Hf3SnGe2Si2O16 (P1)

This crystal was modelled from Sn2GeSiO8 (C2; itself made from SiO2 by substitution) by replacing 75% of the Sn by Hf in an ordered pattern.

VASP relaxed the cell in PBEsol, with PBE PAW potentials (O, Si, Ge_d, Sn_d, Hf_pv), a 520 eV cutoff, Gaussian smearing of 0.02 eV. That geometry also served for the hybrid HSE06@PBE (GPAW).

Computing times, on virtual CPUs of a shared server
Method | k-points | One run
PBEsol (VASP) | 3×3×3 | not given
HSE06@PBE (GPAW) | 2×2×2 | 7.9 min on 8 CPUs
One run is the wall time to compute the 24-atom cell from scratch, at fixed geometry with those k-points, plus any analysis of its bands, orbitals and charges, which differs between methods.

An atom moved by 1.3 Å as the cell relaxed, so its bonds may not be those that it was built with.

The crystal is triclinic (P1). Its primitive cell in POSCAR format:
Hf3SnGe2Si2O16
1.0
-0.0282 8.0933 -0.0019
8.0882 -0.0283 0.0228
-3.9952 -4.0316 -8.0071
O Si Ge Hf Sn
16 2 2 3 1
Direct
0.8476 0.7895 0.9261
0.3663 0.3031 0.9288
0.7742 0.8228 0.4146
0.2966 0.3328 0.4109
0.9477 0.6947 0.627
0.4491 0.1824 0.6184
0.7694 0.0266 0.1955
0.2534 0.5147 0.1751
0.4394 0.6915 0.0502
0.9362 0.1875 0.0706
0.0737 0.4857 0.8479
0.5636 0.9818 0.8544
0.4755 0.0672 0.3332
0.001 0.5872 0.3561
0.6616 0.4026 0.5906
0.1435 0.9302 0.5989
0.4723 0.2461 0.4889
0.9665 0.7588 0.4963
0.2858 0.5022 0.0063
0.7767 0.9937 0.0097
0.8796 0.5955 0.748
0.38 0.0979 0.7481
0.1205 0.4048 0.2533
0.6196 0.9007 0.2512

Method | Band gap (eV) | Formation energy (eV/atom) | Volume per atom (Å³)
PBEsol | 3.65 | −2.557 | 21.81
HSE06@PBE | 5.45 | n/a | n/a

In PBEsol the gap is nearly direct in this ordered cell; the valence edge is mainly O p.

At 0 K, the machine-learned potential MACE-MPA-0 finds no imaginary vibration at the zone centre.